Computed properties of Ni2CuSn (F-43m)

The starting structure is that of Ni3Sn (Fm-3m), with 1/3 of the Ni replaced by Cu in one ordered arrangement.

Method
We optimised the atoms and lattice with plane-wave PBE in VASP, keeping the symmetry. For comparison we relaxed it with the machine-learned potential PET-OMat-S and SCAN (GPAW).

Computing times, on virtual CPUs of a shared server
Method | k-points | One run
PBE (VASP) | 11×11×11 | not given
SCAN (GPAW) | 11×11×11 | 2.8 min on 2 CPUs
PET-OMat-S | n/a | under 1 s on 1 CPU
One run is the wall time to compute the 4-atom cell from scratch, at fixed geometry with those k-points, plus any analysis of its bands, orbitals and charges, which differs between methods.

A machine-learned potential finds that this structure, once disturbed, distorts and gains at least 52 meV per atom. The density of states is a broadened average over interpolated bands, and can be 20% or more from the value at the Fermi level itself. The properties listed below are for a state with no moment on Ni. The Fermi velocity is from interpolated bands, which at times puts it 10 to 20% too low.

Structure
data_Ni2CuSn
_symmetry_space_group_name_H-M 'F-43m'
_symmetry_Int_Tables_number 216
_cell_length_a 6.005
_cell_length_b 6.005
_cell_length_c 6.005
_cell_angle_alpha 90
_cell_angle_beta 90
_cell_angle_gamma 90
loop_
_atom_site_label
_atom_site_fract_x
_atom_site_fract_y
_atom_site_fract_z
Ni1 0 0 0.5
Ni2 0.25 0.25 0.25
Cu1 0.25 0.25 0.75
Sn1 0 0 0

Properties
Property | PBE | PET-OMat-S | SCAN
Formation energy (eV/atom) | −0.054 | −0.057 | n/a
Volume per atom (Å³) | 13.53 | 13.39 | 12.88
Density of states at E_F (states/eV per atom) | 0.58 | n/a | 0.53
Highest phonon at Γ (cm⁻¹) | 212 | 218 | n/a
Mean Fermi velocity (10⁵ m/s) | 6.0 | n/a | 6.4

It has no band gap in PBE, and the states at the Fermi level are mainly Ni d.

Stability
At 0 K, PBE finds almost no stiffness against one strain, though local-orbital PBEsol in the program SIESTA finds no imaginary vibration at the zone centre.